Computed properties of Mg4Hg3Se3Te4 (R3m)

Mg4Hg3Se3Te4 was built from Cd4Hg3Se3Te4 (R3m; itself made from CdTe by substitution) by replacing Cd by Mg.

r2SCAN: meta-GGA DFT (VASP), gave the structure
HSE06: hybrid DFT (VASP), at the r2SCAN geometry
PBEsol: plane-wave DFT (VASP), relaxed for itself

Computing times, on virtual CPUs of a shared AMD EPYC server
Method | k-points | One run
r2SCAN (VASP) | 6×6×6 | 5.5 min on 16 CPUs
PBEsol (VASP) | 6×6×6 | 4.8 min on 2 CPUs
HSE06 (VASP) | 4×4×4 | 33 min on 16 CPUs
One run is the wall time to compute the 14-atom cell from scratch, at fixed geometry with those k-points, plus any analysis of its bands, orbitals and charges, which differs between methods.

Spin-orbit coupling is left out of the properties listed below, though the crystal holds Hg and Te.

Trigonal, R3m (No. 160, hexagonal axes), with a = 4.460 Å, c = 76.292 Å
Se 3a (0, 0, 0.4680), 3a (0, 0, 0.8959), 3a (0, 0, 0.6049)
Mg 3a (0, 0, 0.9968), 3a (0, 0, 0.1428), 3a (0, 0, 0.5710), 3a (0, 0, 0.2805)
Te 3a (0, 0, 0.0336), 3a (0, 0, 0.7517), 3a (0, 0, 0.1797), 3a (0, 0, 0.3173)
Hg 3a (0, 0, 0.7147), 3a (0, 0, 0.4326), 3a (0, 0, 0.8606)

Property | Method and value
Band gap (eV) | r2SCAN gives 0.57, HSE06 gives 0.93, PBEsol gives 0.19
Formation energy (eV/atom) | r2SCAN gives −0.797, PBEsol gives −0.642
Volume per atom (Å³) | r2SCAN gives 31.30, PBEsol gives 30.85
Harmonic-mean electron mass (m_e) | r2SCAN gives 0.085
Harmonic-mean hole mass (m_e) | r2SCAN gives 0.20

In r2SCAN the gap is direct; the valence edge is mainly Te p; the conduction edge is mainly Hg s and Te s.

At 0 K, the machine-learned potential PET-OMAD-S finds no imaginary vibration at the zone centre.